Relaxed structures: Sc2RhGa8

One point defect at a time was put into Sc2RhGa8: Ga vacancy (site 2 of 3); Ga vacancy (site 3 of 3). The perfect cell has 33 atoms. Its lattice was held, and the atoms relaxed.

Sc2RhGa8 (started in Cmmm), relaxed in r2SCAN+D3(BJ):
{"group": "P4/mmm", "cell": {"a": 4.128, "c": 10.672}, "sites": [["Ga", "2e", 0, 0.5, 0.5], ["Ga", "2h", 0.5, 0.5, 0.3078], ["Ga", "4i", 0, 0.5, 0.1301], ["Rh", "1a", 0, 0, 0], ["Sc", "2g", 0, 0, 0.314]]}

A neutral Ga vacancy (site 2 of 3) in Sc2RhGa8 (Cmmm), 33-atom cell, relaxed in r2SCAN:
{"group": "Cmm2", "cell": {"a": 5.875, "b": 17.622, "c": 10.739}, "sites": [["Ga", "2a", 0, 0, 0.3055], ["Ga", "4c", 0.25, 0.25, 0.1299], ["Ga", "4c", 0.25, 0.25, 0.4991], ["Ga", "4c", 0.25, 0.25, 0.8724], ["Ga", "4e", 0, 0.3343, 0.3144], ["Ga", "4e", 0, 0.3365, 0.6935], ["Ga", "8f", 0.2369, 0.0797, 0.8661], ["Ga", "8f", 0.2417, 0.0815, 0.5041], ["Ga", "8f", 0.2476, 0.4168, 0.1267], ["Rh", "2b", 0, 0.5, 0.9978], ["Rh", "4e", 0, 0.1668, 0.0014], ["Sc", "2b", 0, 0.5, 0.3129], ["Sc", "2b", 0, 0.5, 0.686], ["Sc", "4e", 0, 0.166, 0.3118], ["Sc", "4e", 0, 0.1707, 0.6873]]}

A neutral Ga vacancy (site 2 of 3) in Sc2RhGa8 (Cmmm), 33-atom cell, relaxed in PBEsol:
{"group": "Cmm2", "cell": {"a": 5.851, "b": 17.544, "c": 10.668}, "sites": [["Ga", "2a", 0, 0, 0.307], ["Ga", "4c", 0.25, 0.25, 0.1307], ["Ga", "4c", 0.25, 0.25, 0.4993], ["Ga", "4c", 0.25, 0.25, 0.8714], ["Ga", "4e", 0, 0.3343, 0.3154], ["Ga", "4e", 0, 0.3362, 0.6917], ["Ga", "8f", 0.2377, 0.0799, 0.8647], ["Ga", "8f", 0.2417, 0.0814, 0.5049], ["Ga", "8f", 0.2478, 0.4168, 0.1276], ["Rh", "2b", 0, 0.5, 0.9975], ["Rh", "4e", 0, 0.1666, 0.001], ["Sc", "2b", 0, 0.5, 0.3131], ["Sc", "2b", 0, 0.5, 0.6861], ["Sc", "4e", 0, 0.166, 0.3121], ["Sc", "4e", 0, 0.1707, 0.6872]]}

A neutral Ga vacancy (site 2 of 3) in Sc2RhGa8 (Cmmm), 33-atom cell, relaxed in r2SCAN+D3(BJ):
{"group": "Cmm2", "cell": {"a": 5.838, "b": 17.514, "c": 10.672}, "sites": [["Ga", "2a", 0, 0, 0.3058], ["Ga", "4c", 0.25, 0.25, 0.1306], ["Ga", "4c", 0.25, 0.25, 0.4992], ["Ga", "4c", 0.25, 0.25, 0.8716], ["Ga", "4e", 0, 0.3343, 0.3146], ["Ga", "4e", 0, 0.3365, 0.693], ["Ga", "8f", 0.2366, 0.0796, 0.8651], ["Ga", "8f", 0.2415, 0.0814, 0.5044], ["Ga", "8f", 0.2475, 0.4168, 0.1274], ["Rh", "2b", 0, 0.5, 0.9976], ["Rh", "4e", 0, 0.1667, 0.0013], ["Sc", "2b", 0, 0.5, 0.3136], ["Sc", "2b", 0, 0.5, 0.6856], ["Sc", "4e", 0, 0.166, 0.3124], ["Sc", "4e", 0, 0.1704, 0.6869]]}

A neutral Ga vacancy (site 3 of 3) in Sc2RhGa8 (Cmmm), 33-atom cell, relaxed in r2SCAN:
32
Lattice="-4.1542 -4.1542 0 -4.1534 8.3075 0 0 0 -10.7393" pbc="T T T"
Rh -4.154 0 -10.7
Ga -2.021 -0.159 -9.36
Ga -6.287 0.158 -9.36
Ga -6.231 4.153 -9.363
Ga -4.238 -2.081 -9.332
Ga -4.069 2.08 -9.332
Ga -6.272 2.094 -7.481
Ga -6.189 6.213 -7.481
Sc -4.155 -4.136 -7.374
Sc -4.154 0 -7.378
Ga -2.077 2.077 -7.439
Sc -4.153 4.136 -7.374
Ga -4.09 -2.067 -5.374
Ga -2.078 0.024 -5.381
Ga -4.218 2.066 -5.374
Ga -2.076 4.13 -5.381
Ga -6.231 4.153 -5.379
Ga -4.153 6.231 -5.427
Sc -4.154 0 -3.366
Sc -4.152 4.171 -3.373
Sc -4.155 8.29 -3.373
Ga -6.234 2.078 -3.29
Ga -2.077 2.077 -3.323
Ga -6.227 6.229 -3.29
Ga -4.16 -2.062 -1.384
Ga -6.225 0.006 -1.378
Ga -2.083 -0.007 -1.378
Ga -4.148 2.062 -1.384
Ga -6.231 4.153 -1.381
Ga -4.153 6.231 -1.224
Rh -4.154 -4.101 -0.028
Rh -4.154 4.1 -0.028

A neutral Ga vacancy (site 3 of 3) in Sc2RhGa8 (Cmmm), 33-atom cell, relaxed in PBEsol:
32
Lattice="-4.1376 -4.1376 0 -4.1338 8.2714 0 0 0 -10.6684" pbc="T T T"
Rh -4.136 -0.001 -10.63
Ga -4.23 -2.073 -9.261
Ga -2.013 -0.168 -9.291
Ga -6.26 0.165 -9.291
Ga -4.043 2.07 -9.261
Ga -6.203 4.134 -9.293
Ga -6.246 2.087 -7.417
Ga -2.068 2.068 -7.372
Ga -6.161 6.182 -7.417
Sc -4.139 -4.122 -7.326
Sc -4.136 -0.001 -7.329
Sc -4.134 4.12 -7.326
Ga -4.134 6.203 -5.385
Ga -4.08 -2.061 -5.34
Ga -2.069 0.016 -5.346
Ga -4.192 2.059 -5.34
Ga -6.203 4.134 -5.343
Ga -2.066 4.119 -5.346
Sc -4.136 -0.001 -3.344
Ga -6.21 2.066 -3.282
Ga -2.068 2.068 -3.32
Sc -4.134 4.151 -3.349
Ga -6.196 6.203 -3.282
Sc -4.135 8.255 -3.349
Ga -4.138 -2.055 -1.384
Ga -6.2 -0.003 -1.378
Ga -2.073 0.001 -1.378
Ga -4.134 2.052 -1.384
Ga -6.203 4.134 -1.383
Ga -4.134 6.203 -1.224
Rh -4.136 -4.086 -0.023
Rh -4.137 4.084 -0.023

A neutral Ga vacancy (site 3 of 3) in Sc2RhGa8 (Cmmm), 33-atom cell, relaxed in r2SCAN+D3(BJ):
32
Lattice="-4.1283 -4.1283 0 -4.1282 8.2565 0 0 0 -10.6719" pbc="T T T"
Rh -4.128 0 -10.635
Ga -4.218 -2.071 -9.269
Ga -2.011 -0.166 -9.294
Ga -6.246 0.166 -9.294
Ga -4.038 2.071 -9.269
Ga -6.192 4.128 -9.293
Ga -6.233 2.083 -7.429
Ga -2.064 2.064 -7.388
Ga -6.152 6.173 -7.429
Sc -4.13 -4.114 -7.325
Sc -4.128 0 -7.328
Sc -4.127 4.114 -7.325
Ga -4.128 6.192 -5.393
Ga -4.067 -2.054 -5.341
Ga -2.066 0.024 -5.347
Ga -4.189 2.054 -5.341
Ga -6.192 4.128 -5.346
Ga -2.062 4.105 -5.347
Sc -4.126 4.144 -3.357
Sc -4.131 8.24 -3.357
Sc -4.128 0 -3.346
Ga -6.194 2.066 -3.275
Ga -2.064 2.064 -3.303
Ga -6.191 6.19 -3.275
Ga -4.135 -2.056 -1.377
Ga -6.188 0.009 -1.375
Ga -2.069 -0.009 -1.375
Ga -4.122 2.056 -1.377
Ga -6.192 4.128 -1.378
Ga -4.128 6.192 -1.244
Rh -4.127 -4.089 -0.02
Rh -4.13 4.089 -0.02
